Monoclinic Y5SiSe5 from first principles

The starting structure is a calculated one from the Alexandria database (agm006056328).

The geometry is from r2SCAN (our DFT code, 500 eV cutoff) under symmetry constraints. Values from PBEsol (our DFT code) and the machine-learned potential SevenNet-l3i5 follow a separate relaxation.

Computing times, on virtual CPUs of a shared AMD EPYC server
Method | k-points | One run
r2SCAN (our DFT code) | 6×6×4 | 73 s on 1 CPU
r2SCAN (VASP) | 6×6×4 | not given
PBEsol (our DFT code) | 6×6×4 | 60 s on 1 CPU
r2SCAN+SOC (our DFT code) | 6×6×4 | 61 s on 4 CPUs
MS-B86bl (VASP) | 6×6×4 | not given
HSE06 (our DFT code) | 6×6×4 | 54 s on 8 CPUs
HSE12 (our DFT code) | 6×6×4 | 67 s on 8 CPUs
SevenNet-l3i5 | n/a | under 1 s on 1 CPU
One run is the wall time to compute the 11-atom cell from scratch, at fixed geometry with those k-points, plus any analysis of its bands, orbitals and charges, which differs between methods.

The density of states is a broadened average over interpolated bands, and can be 20% or more from the value at the Fermi level itself.

The crystal is monoclinic (C2/m). Its primitive cell in extended XYZ format, in Å:
11
Lattice="6.4867 -2.8818 -0.0033 6.4867 2.8818 -0.0033 -2.5732 0 7.7422" pbc="T T T"
Si 6.487 0 -0.003
Se 5.2 0 3.868
Se 1.365 0 2.584
Se 9.035 0 5.151
Se 0.057 0 6.48
Se 10.344 0 1.255
Y 0 0 0
Y 2.669 0 5.189
Y 7.731 0 2.546
Y 3.996 0 1.318
Y 6.404 0 6.417

Formation energy (eV/atom): r2SCAN gives −1.989, PBEsol gives −1.755, SevenNet-l3i5 gives −1.731
Volume per atom (Å³): r2SCAN gives 26.31, PBEsol gives 25.22, SevenNet-l3i5 gives 26.56
Bulk modulus (GPa): PBEsol gives 66, SevenNet-l3i5 gives 61
Density of states within 0.4 eV of E_F (states/eV per atom): r2SCAN gives 0.21, PBEsol gives 0.20
Shear modulus (GPa): PBEsol gives 42, SevenNet-l3i5 gives 31
Debye temperature from elasticity (K): PBEsol gives 322, SevenNet-l3i5 gives 277
Highest phonon at Γ (cm⁻¹): PBEsol gives 316, SevenNet-l3i5 gives 310

It has no band gap in r2SCAN, and the states at the Fermi level are mainly Y d. It has none in HSE06 or HSE12 either.

At 0 K, PBEsol finds no imaginary vibration at the zone centre.